Computed properties of LaUW2B8 (Amm2)

This crystal was modelled from UWB4 (Cmmm) by replacing 50% of the U by La in an ordered pattern.

Method
Structure relaxed by PBEsol in our DFT code. Also run on that structure: the hybrid HSE06 (our DFT code).

Computing times, on virtual CPUs of a shared AMD EPYC server
Method | k-points | One run
PBEsol (our DFT code) | 5×5×9 | 3.1 min on 1 CPU
r2SCAN (our DFT code) | 5×5×9 | 2.8 min on 2 CPUs
MS0 (VASP) | 5×5×9 | not given
HSE06 (our DFT code) | 5×5×9 | 15 min on 16 CPUs
One run is the wall time to compute the 12-atom cell from scratch, at fixed geometry with those k-points, plus any analysis of its bands, orbitals and charges, which differs between methods.

In compounds of U, Np and Pu the orbital moment opposes the spin and is usually the larger, so a spin moment doesn't compare with a measured moment. Several 5f metals to which DFT gives moments, such as δ-Pu and UAl2, really have no magnetic order. Spin-orbit coupling is strong in a 5f shell, and a method leaves it out unless its name or settings say otherwise. Spin-orbit coupling splits 5f bands by about 1 eV, so the gaps, masses and densities of states of a method without it are rough. PBEsol: Without a Hubbard U, the 5f levels lie too near the Fermi level, and PBEsol's volumes for magnetic 5f compounds are typically 4 to 5% below the measured ones. HSE06: A partly filled 5f shell can settle in one of several states, which need not be the lowest, nor the same in every cell. HSE06 tends to make a metal's bands too wide and its moments too large, so a GGA is often nearer to measurement. The density of states is a broadened average over interpolated bands, and can be 20% or more from the value at the Fermi level itself. Bulk LaUW2B8 was computed with parallel spins. At its relaxed geometry under PBEsol, the lower of two antiparallel starts ends within 15 meV per magnetic atom, so the true order is left open.

Structure
The crystal is orthorhombic (Amm2). Its primitive cell in extended XYZ format, in Å:
12
Lattice="3.7086 -4.7574 0 3.7086 4.7574 0 0 0 3.6468" pbc="T T T"
B 1.688 -1.49 1.823
B 5.81 1.529 1.823
B 1.608 1.529 1.823
B 5.729 -1.49 1.823
B 2.8 -0.082 1.823
B 4.617 -0.082 1.823
B 3.709 3.92 1.823
B 3.709 -3.849 1.823
W 1.292 0.011 0
W 6.125 0.011 0
La 3.709 1.887 0
U 3.709 -1.895 0

Properties
Property | Method and value
Formation energy (eV/atom) | PBEsol gives −0.483
Spin moment per atom (μB) | PBEsol gives 0.04, HSE06 gives 0.14
Volume per atom (Å³) | PBEsol gives 10.72
Density of states within 0.4 eV of E_F (states/eV per atom) | PBEsol gives 0.58, HSE06 gives 0.19

It has no band gap in PBEsol, and the states at the Fermi level are mainly U f and W d. It has none in HSE06 either.

Stability
At 0 K, the machine-learned potential PET-OMat-S finds no imaginary vibration in a supercell of 24 atoms. Its PBEsol energy of mixing from UWB4 and LaWB4 in the Cmmm structure is +20 meV/atom.